Relaxed structures: Cu2SO5

The amount of Bi in Cu2SO5 was varied, by putting it in place of one Cu atom (4-fold site) in cells of 32 and 16 atoms. In each cell the atoms and the lattice relaxed.

Bi substituting for Cu (4-fold site) in Cu2SO5 (C2/m), 12.5% Bi, spin-polarized, relaxed in r2SCAN:
32
Lattice="-0.1365 -6.4222 -0.0789 -0.7234 3.1265 -6.4588 9.8139 0.2007 0.2509" pbc="T T T"
O 2.944 0.261 -6.338
O 5.59 0.076 -6.149
Cu 8.614 -3.212 -4.996
O 0.161 -0.389 -5.014
Cu 4.136 0.388 -4.842
O 7.958 1.16 -4.827
O 5.283 -3.201 -4.705
O 3.226 -1.911 -4.705
O 7.782 -1.246 -4.694
S 8.587 -0.062 -4.262
O 3.263 2.119 -4.304
S 3.947 -3.092 -4.12
O -0.001 -3.551 -3.795
O 5.35 0.181 -3.322
O 8.58 0.036 -2.8
O 3.98 -2.855 -2.656
S 0.031 -3.315 -2.332
O 0.852 -2.103 -2.069
S 5.342 0.278 -1.86
O 0.752 -4.496 -1.747
O 6.01 -4.959 -1.507
O 8.51 -3.005 -1.496
Cu -0.021 -0.372 -1.531
O 3.955 0.405 -1.359
O 5.972 -0.944 -1.295
Cu 5.179 -2.994 -1.205
Bi 2.351 -4.766 0.004
Cu 2.419 -1.555 0.043
O 1.171 -0.245 -0.035
O 8.34 0.141 0.027
Cu 7.258 -4.666 0.129
Cu 7.326 -1.455 0.168

Bi substituting for Cu (4-fold site) in Cu2SO5 (C2/m), 12.5% Bi, spin-polarized, relaxed in PBEsol:
32
Lattice="-0.0594 -6.4636 -0.1453 -0.7548 3.0887 -6.4093 9.7284 0.0884 0.253" pbc="T T T"
O 2.907 0.185 -6.338
O 5.536 -0.081 -6.148
O 0.201 -0.393 -5.056
Cu 8.593 -3.341 -4.989
Cu 4.139 0.369 -4.87
O 7.889 1.034 -4.804
O 5.257 -3.308 -4.724
O 3.169 -2.035 -4.689
O 7.734 -1.398 -4.704
O 3.149 2.012 -4.359
S 8.54 -0.2 -4.268
S 3.906 -3.236 -4.158
O 0.112 -3.462 -3.83
O 5.262 0.109 -3.305
O 8.546 -0.12 -2.797
O 3.908 -3.1 -2.671
S 0.114 -3.326 -2.343
O 0.931 -2.111 -1.996
O 0.851 -4.527 -1.812
S 5.268 0.19 -1.835
O 6.015 -5.076 -1.544
O 8.492 -3.166 -1.523
Cu -0.059 -0.468 -1.486
Cu 5.156 -3.133 -1.259
O 5.919 -1.044 -1.299
O 3.878 0.294 -1.3
Bi 2.388 -4.826 -0.046
Cu 2.417 -1.594 0.027
O 1.172 -0.284 -0.018
O 8.272 0.071 0.045
Cu 7.252 -4.781 0.081
Cu 7.281 -1.55 0.153

Bi substituting for Cu (4-fold site) in Cu2SO5 (C2/m), 25% Bi, spin-polarized, relaxed in r2SCAN:
16
Lattice="4.8862 -2.7432 0.2449 5.5961 3.7415 0.0265 0.493 -3.4053 6.7004" pbc="T T T"
Bi 2.798 1.871 0.013
Cu 2.443 -1.372 0.122
O 1.349 0.063 0.05
O 4.569 1.567 1.644
Cu 4.743 -2.874 1.662
O 4.288 -0.783 2.087
O 6.528 0.192 2.053
S 5.102 0.385 2.42
O 5.966 -3.138 3.12
O 5.009 0.731 3.851
S 5.873 -2.792 4.552
O 4.447 -2.599 4.919
O 6.687 -1.624 4.885
O 6.406 -3.974 5.327
Cu 6.233 0.467 5.31
O 9.626 -2.47 6.922

Bi substituting for Cu (4-fold site) in Cu2SO5 (C2/m), 25% Bi, spin-polarized, relaxed in PBEsol:
16
Lattice="4.8866 -2.7645 0.2061 5.5771 3.7339 -0.0006 0.4589 -3.3984 6.6949" pbc="T T T"
Bi 2.789 1.867 0
Cu 2.443 -1.382 0.103
O 1.363 0.043 0.052
Cu 4.732 -2.86 1.628
O 4.577 1.573 1.584
O 4.278 -0.793 1.989
O 6.54 0.177 1.998
S 5.103 0.372 2.355
O 5.931 -3.129 3.104
O 4.992 0.7 3.796
S 5.819 -2.801 4.546
O 4.383 -2.606 4.902
O 6.645 -1.636 4.911
O 6.346 -4.002 5.316
Cu 6.19 0.431 5.272
O 9.559 -2.472 6.848
